Relaxed structures: Na2LaBiS4

In Na2LaBiS4, a fraction x of the S atoms was replaced by Se. Every composition used one cell of 8 atoms with 4 of these sites, and the atoms and the lattice relaxed.

Na2LaBiS4 (P2/m), relaxed in optB88-vdW (SIESTA):
{"group": "P2/m", "cell": {"a": 7.129, "b": 4.168, "c": 7.186, "beta": 109.72}, "sites": [["Bi", "1g", 0.5, 0, 0.5], ["La", "1e", 0.5, 0.5, 0], ["Na", "1a", 0, 0, 0], ["Na", "1f", 0, 0.5, 0.5], ["S", "2m", 0.2586, 0, 0.7511], ["S", "2n", 0.2569, 0.5, 0.2545]]}

Na2LaBiSeS3 (Pm), relaxed in PBEsol (our DFT code):
{"group": "Pm", "cell": {"a": 7.114, "b": 4.141, "c": 7.158, "beta": 109.39}, "sites": [["Bi", "1a", 0.4977, 0, 0.4983], ["La", "1b", 0.4911, 0.5, 0.9938], ["Na", "1a", 0, 0, 0.9919], ["Na", "1b", 0.0081, 0.5, 0.5094], ["S", "1a", 0.2612, 0, 0.7534], ["S", "1b", 0.2647, 0.5, 0.2584], ["S", "1b", 0.7292, 0.5, 0.74], ["Se", "1a", 0.748, 0, 0.2548]]}

Na2LaBiSeS3 (Pm), relaxed in optB88-vdW (SIESTA):
{"group": "Pm", "cell": {"a": 7.204, "b": 4.205, "c": 7.245, "beta": 109.5}, "sites": [["Bi", "1a", 0.4978, 0, 0.4981], ["La", "1b", 0.4915, 0.5, 0.9941], ["Na", "1a", 0.0001, 0, 0.9917], ["Na", "1b", 0.0079, 0.5, 0.5092], ["S", "1a", 0.2566, 0, 0.754], ["S", "1b", 0.2586, 0.5, 0.2549], ["S", "1b", 0.735, 0.5, 0.7436], ["Se", "1a", 0.7525, 0, 0.2544]]}

Na2LaBiSe2S2 (P2/m), relaxed in PBEsol (our DFT code):
{"group": "P2/m", "cell": {"a": 7.201, "b": 4.183, "c": 7.218, "beta": 109.18}, "sites": [["Bi", "1g", 0.5, 0, 0.5], ["La", "1e", 0.5, 0.5, 0], ["Na", "1a", 0, 0, 0], ["Na", "1f", 0, 0.5, 0.5], ["S", "2n", 0.2737, 0.5, 0.2607], ["Se", "2m", 0.2511, 0, 0.7474]]}

Na2LaBiSe2S2 (P2/m), relaxed in optB88-vdW (SIESTA):
{"group": "P2/m", "cell": {"a": 7.292, "b": 4.247, "c": 7.307, "beta": 109.33}, "sites": [["Bi", "1g", 0.5, 0, 0.5], ["La", "1e", 0.5, 0.5, 0], ["Na", "1a", 0, 0, 0], ["Na", "1f", 0, 0.5, 0.5], ["S", "2n", 0.2672, 0.5, 0.2569], ["Se", "2m", 0.247, 0, 0.7481]]}

Na2LaBiSe3S (Pm), relaxed in PBEsol (our DFT code):
{"group": "Pm", "cell": {"a": 7.263, "b": 4.219, "c": 7.284, "beta": 109.37}, "sites": [["Bi", "1a", 0.5023, 0, 0.5014], ["La", "1b", 0.5092, 0.5, 0.9988], ["Na", "1a", 0.9899, 0, 0.9848], ["Na", "1b", 0.9967, 0.5, 0.5094], ["S", "1b", 0.7302, 0.5, 0.7409], ["Se", "1a", 0.2601, 0, 0.7514], ["Se", "1a", 0.7492, 0, 0.2545], ["Se", "1b", 0.2624, 0.5, 0.2587]]}

Na2LaBiSe3S (Pm), relaxed in optB88-vdW (SIESTA):
{"group": "Pm", "cell": {"a": 7.359, "b": 4.283, "c": 7.372, "beta": 109.48}, "sites": [["Bi", "1a", 0.5019, 0, 0.501], ["La", "1b", 0.5091, 0.5, 0.9988], ["Na", "1a", 0.9899, 0, 0.9843], ["Na", "1b", 0.9969, 0.5, 0.5096], ["S", "1b", 0.7364, 0.5, 0.7449], ["Se", "1a", 0.2557, 0, 0.7521], ["Se", "1a", 0.7536, 0, 0.254], ["Se", "1b", 0.2566, 0.5, 0.2552]]}

Na2LaBiSe4 (P2/m), relaxed in optB88-vdW (SIESTA):
{"group": "P2/m", "cell": {"a": 7.439, "b": 4.316, "c": 7.44, "beta": 109.61}, "sites": [["Bi", "1g", 0.5, 0, 0.5], ["La", "1e", 0.5, 0.5, 0], ["Na", "1a", 0, 0, 0], ["Na", "1f", 0, 0.5, 0.5], ["Se", "2m", 0.2554, 0, 0.7499], ["Se", "2n", 0.2543, 0.5, 0.254]]}
